Relaxed structures: Li4Cl3Br

Biaxial strain was applied to Li4Cl3Br in the (001) plane. Positive strain is tensile. The atoms and the rest of the lattice relaxed, so that the only stress is the imposed one.

Li4Cl3Br (Pm-3m), relaxed in WC (GPAW):
{"group": "Pm-3m", "cell": {"a": 5.177}, "sites": [["Br", "1b", 0.5, 0.5, 0.5], ["Cl", "3d", 0, 0, 0.5], ["Li", "1a", 0, 0, 0], ["Li", "3c", 0, 0.5, 0.5]]}

Li4Cl3Br (Pm-3m), -1.2% biaxial strain in the (001) plane, relaxed in HSE06 (our DFT code):
{"group": "P4/mmm", "cell": {"a": 5.153, "c": 5.269}, "sites": [["Br", "1d", 0.5, 0.5, 0.5], ["Cl", "1b", 0, 0, 0.5], ["Cl", "2f", 0, 0.5, 0], ["Li", "1a", 0, 0, 0], ["Li", "1c", 0.5, 0.5, 0], ["Li", "2e", 0, 0.5, 0.5]]}

Li4Cl3Br (Pm-3m), -1.2% biaxial strain in the (001) plane, relaxed in PBEsol (our DFT code):
{"group": "P4/mmm", "cell": {"a": 5.1, "c": 5.204}, "sites": [["Br", "1d", 0.5, 0.5, 0.5], ["Cl", "1b", 0, 0, 0.5], ["Cl", "2f", 0, 0.5, 0], ["Li", "1a", 0, 0, 0], ["Li", "1c", 0.5, 0.5, 0], ["Li", "2e", 0, 0.5, 0.5]]}

Li4Cl3Br (Pm-3m), -1.2% biaxial strain in the (001) plane, relaxed in r2SCAN (our DFT code):
{"group": "P4/mmm", "cell": {"a": 5.153, "c": 5.262}, "sites": [["Br", "1d", 0.5, 0.5, 0.5], ["Cl", "1b", 0, 0, 0.5], ["Cl", "2f", 0, 0.5, 0], ["Li", "1a", 0, 0, 0], ["Li", "1c", 0.5, 0.5, 0], ["Li", "2e", 0, 0.5, 0.5]]}

Li4Cl3Br (Pm-3m), -1.2% biaxial strain in the (001) plane, relaxed in WC (GPAW):
{"group": "P4/mmm", "cell": {"a": 5.115, "c": 5.216}, "sites": [["Br", "1d", 0.5, 0.5, 0.5], ["Cl", "1b", 0, 0, 0.5], ["Cl", "2f", 0, 0.5, 0], ["Li", "1a", 0, 0, 0], ["Li", "1c", 0.5, 0.5, 0], ["Li", "2e", 0, 0.5, 0.5]]}

Li4Cl3Br (Pm-3m), +1.2% biaxial strain in the (001) plane, relaxed in HSE06 (our DFT code):
{"group": "P4/mmm", "cell": {"a": 5.278, "c": 5.167}, "sites": [["Br", "1d", 0.5, 0.5, 0.5], ["Cl", "1b", 0, 0, 0.5], ["Cl", "2f", 0, 0.5, 0], ["Li", "1a", 0, 0, 0], ["Li", "1c", 0.5, 0.5, 0], ["Li", "2e", 0, 0.5, 0.5]]}

Li4Cl3Br (Pm-3m), +1.2% biaxial strain in the (001) plane, relaxed in PBEsol (our DFT code):
{"group": "P4/mmm", "cell": {"a": 5.224, "c": 5.122}, "sites": [["Br", "1d", 0.5, 0.5, 0.5], ["Cl", "1b", 0, 0, 0.5], ["Cl", "2f", 0, 0.5, 0], ["Li", "1a", 0, 0, 0], ["Li", "1c", 0.5, 0.5, 0], ["Li", "2e", 0, 0.5, 0.5]]}

Li4Cl3Br (Pm-3m), +1.2% biaxial strain in the (001) plane, relaxed in r2SCAN (our DFT code):
{"group": "P4/mmm", "cell": {"a": 5.278, "c": 5.17}, "sites": [["Br", "1d", 0.5, 0.5, 0.5], ["Cl", "1b", 0, 0, 0.5], ["Cl", "2f", 0, 0.5, 0], ["Li", "1a", 0, 0, 0], ["Li", "1c", 0.5, 0.5, 0], ["Li", "2e", 0, 0.5, 0.5]]}

Li4Cl3Br (Pm-3m), +2.4% biaxial strain in the (001) plane, relaxed in HSE06 (our DFT code):
{"group": "P4/mmm", "cell": {"a": 5.341, "c": 5.121}, "sites": [["Br", "1d", 0.5, 0.5, 0.5], ["Cl", "1b", 0, 0, 0.5], ["Cl", "2f", 0, 0.5, 0], ["Li", "1a", 0, 0, 0], ["Li", "1c", 0.5, 0.5, 0], ["Li", "2e", 0, 0.5, 0.5]]}

Li4Cl3Br (Pm-3m), +2.4% biaxial strain in the (001) plane, relaxed in PBEsol (our DFT code):
{"group": "P4/mmm", "cell": {"a": 5.286, "c": 5.084}, "sites": [["Br", "1d", 0.5, 0.5, 0.5], ["Cl", "1b", 0, 0, 0.5], ["Cl", "2f", 0, 0.5, 0], ["Li", "1a", 0, 0, 0], ["Li", "1c", 0.5, 0.5, 0], ["Li", "2e", 0, 0.5, 0.5]]}

Li4Cl3Br (Pm-3m), +2.4% biaxial strain in the (001) plane, relaxed in r2SCAN (our DFT code):
{"group": "P4/mmm", "cell": {"a": 5.34, "c": 5.129}, "sites": [["Br", "1d", 0.5, 0.5, 0.5], ["Cl", "1b", 0, 0, 0.5], ["Cl", "2f", 0, 0.5, 0], ["Li", "1a", 0, 0, 0], ["Li", "1c", 0.5, 0.5, 0], ["Li", "2e", 0, 0.5, 0.5]]}

Li4Cl3Br (Pm-3m), +2.4% biaxial strain in the (001) plane, relaxed in WC (GPAW):
{"group": "P4/mmm", "cell": {"a": 5.302, "c": 5.106}, "sites": [["Br", "1d", 0.5, 0.5, 0.5], ["Cl", "1b", 0, 0, 0.5], ["Cl", "2f", 0, 0.5, 0], ["Li", "1a", 0, 0, 0], ["Li", "1c", 0.5, 0.5, 0], ["Li", "2e", 0, 0.5, 0.5]]}

Li4Cl3Br (Pm-3m), +2.4% biaxial strain in the (001) plane, other dimensions held, relaxed in HSE06 (our DFT code):
{"group": "P4/mmm", "cell": {"a": 5.341, "c": 5.216}, "sites": [["Br", "1d", 0.5, 0.5, 0.5], ["Cl", "1b", 0, 0, 0.5], ["Cl", "2f", 0, 0.5, 0], ["Li", "1a", 0, 0, 0], ["Li", "1c", 0.5, 0.5, 0], ["Li", "2e", 0, 0.5, 0.5]]}

Li4Cl3Br (Pm-3m), +2.4% biaxial strain in the (001) plane, other dimensions held, relaxed in PBEsol (our DFT code):
{"group": "P4/mmm", "cell": {"a": 5.286, "c": 5.162}, "sites": [["Br", "1d", 0.5, 0.5, 0.5], ["Cl", "1b", 0, 0, 0.5], ["Cl", "2f", 0, 0.5, 0], ["Li", "1a", 0, 0, 0], ["Li", "1c", 0.5, 0.5, 0], ["Li", "2e", 0, 0.5, 0.5]]}

Li4Cl3Br (Pm-3m), +2.4% biaxial strain in the (001) plane, other dimensions held, relaxed in r2SCAN (our DFT code):
{"group": "P4/mmm", "cell": {"a": 5.34, "c": 5.215}, "sites": [["Br", "1d", 0.5, 0.5, 0.5], ["Cl", "1b", 0, 0, 0.5], ["Cl", "2f", 0, 0.5, 0], ["Li", "1a", 0, 0, 0], ["Li", "1c", 0.5, 0.5, 0], ["Li", "2e", 0, 0.5, 0.5]]}

Li4Cl3Br (Pm-3m), +2.4% biaxial strain in the (001) plane, other dimensions held, relaxed in WC (GPAW):
{"group": "P4/mmm", "cell": {"a": 5.302, "c": 5.178}, "sites": [["Br", "1d", 0.5, 0.5, 0.5], ["Cl", "1b", 0, 0, 0.5], ["Cl", "2f", 0, 0.5, 0], ["Li", "1a", 0, 0, 0], ["Li", "1c", 0.5, 0.5, 0], ["Li", "2e", 0, 0.5, 0.5]]}
